Relaxed structures: Ca2RhAl3

One point defect at a time was put into Ca2RhAl3: Ca vacancy; Al-on-Rh antisite. The perfect cell has 36 atoms. Its lattice was held, and the atoms relaxed.

Ca2RhAl3 (P63/mmc), relaxed in PBEsol:
{"group": "P6_3/mmc", "cell": {"a": 5.541, "c": 8.715}, "sites": [["Al", "6h", 0.1605, 0.321, 0.75], ["Ca", "4f", "1/3", "2/3", 0.0551], ["Rh", "2a", 0, 0, 0]]}

Ca2RhAl3 (P63/mmc), relaxed in r2SCAN+D3(BJ)-ATM+SOC:
{"group": "P6_3/mmc", "cell": {"a": 5.544, "c": 8.759}, "sites": [["Al", "6h", 0.1602, 0.3203, 0.75], ["Ca", "4f", "1/3", "2/3", 0.0554], ["Rh", "2a", 0, 0, 0]]}

A neutral Ca vacancy in Ca2RhAl3 (P63/mmc), 36-atom cell, relaxed in r2SCAN:
{"group": "R3", "cell": {"a": 9.651, "c": 26.362}, "sites": [["Al", "9b", 0.0001, 0.8273, 0.0823], ["Al", "9b", 0.0016, 0.8266, 0.4161], ["Al", "9b", 0.0042, 0.5127, 0.2501], ["Al", "9b", 0.1574, 0.8201, 0.9167], ["Al", "9b", 0.161, 0.6681, 0.4177], ["Al", "9b", 0.1654, 0.8319, 0.2506], ["Ca", "3a", 0, 0, 0.1837], ["Ca", "3a", 0, 0, 0.3156], ["Ca", "3a", 0, 0, 0.5177], ["Ca", "3a", 0, 0, 0.6499], ["Ca", "3a", 0, 0, 0.8581], ["Ca", "9b", 0.0003, 0.332, 0.8145], ["Ca", "9b", 0.0202, 0.3534, 0.6829], ["Rh", "9b", 0.0018, 0.6684, 0.5005], ["Rh", "9b", 0.01, 0.6764, 0.333]]}

A neutral Ca vacancy in Ca2RhAl3 (P63/mmc), 36-atom cell, relaxed in PBEsol:
{"group": "R3", "cell": {"a": 9.598, "c": 26.146}, "sites": [["Al", "9b", 0.0001, 0.828, 0.0819], ["Al", "9b", 0.0016, 0.8275, 0.4163], ["Al", "9b", 0.0031, 0.5107, 0.2502], ["Al", "9b", 0.1586, 0.8222, 0.9168], ["Al", "9b", 0.1619, 0.6681, 0.4177], ["Al", "9b", 0.1652, 0.8318, 0.2504], ["Ca", "3a", 0, 0, 0.1835], ["Ca", "3a", 0, 0, 0.3155], ["Ca", "3a", 0, 0, 0.5178], ["Ca", "3a", 0, 0, 0.6497], ["Ca", "3a", 0, 0, 0.858], ["Ca", "9b", 0.0003, 0.3321, 0.8146], ["Ca", "9b", 0.0188, 0.352, 0.6831], ["Rh", "9b", 0.0017, 0.6683, 0.5005], ["Rh", "9b", 0.0098, 0.6761, 0.3331]]}

A neutral Ca vacancy in Ca2RhAl3 (P63/mmc), 36-atom cell, relaxed in r2SCAN+D3(BJ)-ATM+SOC:
{"group": "R3", "cell": {"a": 9.602, "c": 26.276}, "sites": [["Al", "9b", 0.0001, 0.8278, 0.0821], ["Al", "9b", 0.0015, 0.827, 0.4162], ["Al", "9b", 0.0035, 0.5115, 0.2502], ["Al", "9b", 0.1579, 0.8213, 0.9167], ["Al", "9b", 0.1614, 0.668, 0.4176], ["Al", "9b", 0.1653, 0.8318, 0.2505], ["Ca", "3a", 0, 0, 0.1838], ["Ca", "3a", 0, 0, 0.3155], ["Ca", "3a", 0, 0, 0.5179], ["Ca", "3a", 0, 0, 0.6497], ["Ca", "3a", 0, 0, 0.858], ["Ca", "9b", 0.0003, 0.3321, 0.8145], ["Ca", "9b", 0.0195, 0.3527, 0.6831], ["Rh", "9b", 0.0017, 0.6683, 0.5005], ["Rh", "9b", 0.0096, 0.676, 0.3331]]}

A neutral Al-on-Rh antisite in Ca2RhAl3 (P63/mmc), 36-atom cell, relaxed in r2SCAN:
{"group": "R-3", "cell": {"a": 9.651, "c": 26.362}, "sites": [["Al", "3a", 0, 0, 0], ["Al", "18f", 0, 0.84, 0.2496], ["Al", "18f", 0.0004, 0.1603, 0.4167], ["Al", "18f", 0.0004, 0.8353, 0.9132], ["Ca", "18f", 0.0001, 0.6637, 0.0183], ["Ca", "18f", 0.0013, 0.336, 0.1863], ["Rh", "3b", 0, 0, 0.5], ["Rh", "6c", 0, 0, 0.1664], ["Rh", "6c", 0, 0, 0.3331]]}

A neutral Al-on-Rh antisite in Ca2RhAl3 (P63/mmc), 36-atom cell, relaxed in PBEsol:
{"group": "R-3", "cell": {"a": 9.598, "c": 26.146}, "sites": [["Al", "3a", 0, 0, 0], ["Al", "18f", 0.0002, 0.8394, 0.2496], ["Al", "18f", 0.0005, 0.8347, 0.9131], ["Al", "18f", 0.0005, 0.161, 0.4167], ["Ca", "18f", 0, 0.6639, 0.0182], ["Ca", "18f", 0.0012, 0.3361, 0.1863], ["Rh", "3b", 0, 0, 0.5], ["Rh", "6c", 0, 0, 0.1665], ["Rh", "6c", 0, 0, 0.3331]]}

A neutral Al-on-Rh antisite in Ca2RhAl3 (P63/mmc), 36-atom cell, relaxed in r2SCAN+D3(BJ)-ATM+SOC:
{"group": "R-3", "cell": {"a": 9.602, "c": 26.276}, "sites": [["Al", "3a", 0, 0, 0], ["Al", "18f", 0.0001, 0.8396, 0.2496], ["Al", "18f", 0.0004, 0.1607, 0.4167], ["Al", "18f", 0.0004, 0.835, 0.9133], ["Ca", "18f", 0.0001, 0.6638, 0.0184], ["Ca", "18f", 0.0013, 0.3321, 0.5196], ["Rh", "3b", 0, 0, 0.5], ["Rh", "6c", 0, 0, 0.1664], ["Rh", "6c", 0, 0, 0.3331]]}
